Ti8SnGeN4O2 (Imm2)

Ti8SnGeN4O2 was derived from Ti4SnN2O (P-6m2) by replacing 50% of the Sn by Ge in an ordered pattern.

Method
r2SCAN: meta-GGA DFT (our DFT code), gave the structure
HSE06: hybrid DFT (our DFT code), relaxed for itself
PBEsol: plane-wave DFT (our DFT code), relaxed for itself

Computing times, on virtual CPUs of a shared AMD EPYC server
Method | k-points | One run
r2SCAN (our DFT code) | 10×10×10 | 3.7 min on 2 CPUs
r2SCAN (VASP) | 10×10×10 | not given
PBEsol (our DFT code) | 10×10×10 | 2.4 min on 2 CPUs
OFR2 (VASP) | 10×10×10 | not given
r2SCAN (our DFT code, second run) | 10×10×10 | 2.1 min on 2 CPUs
HSE06 (our DFT code) | 10×10×10 | 2.7 min on 16 CPUs
HSEsol (our DFT code) | 10×10×10 | 2.6 min on 16 CPUs
PBEsol+DMFT (w2dynamics) | 12×12×12 | not given
One run is the wall time to compute the 16-atom cell from scratch, at fixed geometry with those k-points, plus any analysis of its bands, orbitals and charges, which differs between methods. DMFT's k-points and times are for primitive cells, which can have fewer atoms, and one run covers its bands and all the iterations of its loop.

HSE06 tends to make a metal's bands too wide and its moments too large, so a GGA is often nearer to measurement. The density of states is a broadened average over interpolated bands, and can be 20% or more from the value at the Fermi level itself.

Structure
data_Ti8SnGeN4O2
_symmetry_space_group_name_H-M 'Imm2'
_symmetry_Int_Tables_number 44
_cell_length_a 3.04
_cell_length_b 23.307
_cell_length_c 5.26
_cell_angle_alpha 90
_cell_angle_beta 90
_cell_angle_gamma 90
loop_
_atom_site_label
_atom_site_fract_x
_atom_site_fract_y
_atom_site_fract_z
N1 0 0.1428 0.3326
N2 0 0.3562 0.3337
O1 0 0.2501 0.6664
Ti1 0 0.1901 0.0003
Ti2 0 0.3102 0.9987
Ti3 0 0.4054 0.6627
Ti4 0 0.0965 0.6703
Ge1 0 0 0.9987
Sn1 0 0.5 0.0051

Properties
Property | r2SCAN | HSE06 | PBEsol
Formation energy (eV/atom) | −1.766 | −1.671 | −1.776
Volume per atom (Å³) | 11.65 | 11.49 | 11.41
Bulk modulus (GPa) | n/a | n/a | 200
Density of states within 0.4 eV of E_F (states/eV per atom) | 0.50 | 0.38 | 0.50
Shear modulus (GPa) | n/a | n/a | 108
Debye temperature from elasticity (K) | n/a | n/a | 624

It has no band gap in r2SCAN, and the states at the Fermi level are mainly Ti d. It has none in HSE06 or HSEsol either. Dynamical mean-field theory (PBEsol+DMFT in w2dynamics; U = 4.6 eV and J = 0.57 eV on Ti d; a static U of 6 eV on N p and 8 eV on O p) describes the paramagnet at 600 K. Such results depend on U and J, and some true Mott insulators stay metals. The paramagnet is a Fermi liquid. It has a mass enhancement of 1.2 and no large unscreened d moment.

Stability
At 0 K, PBEsol finds no imaginary vibration at the zone centre. Its r2SCAN energy of mixing from Ti4SnN2O and Ti4GeN2O in the P-6m2 structure is +4 meV/atom.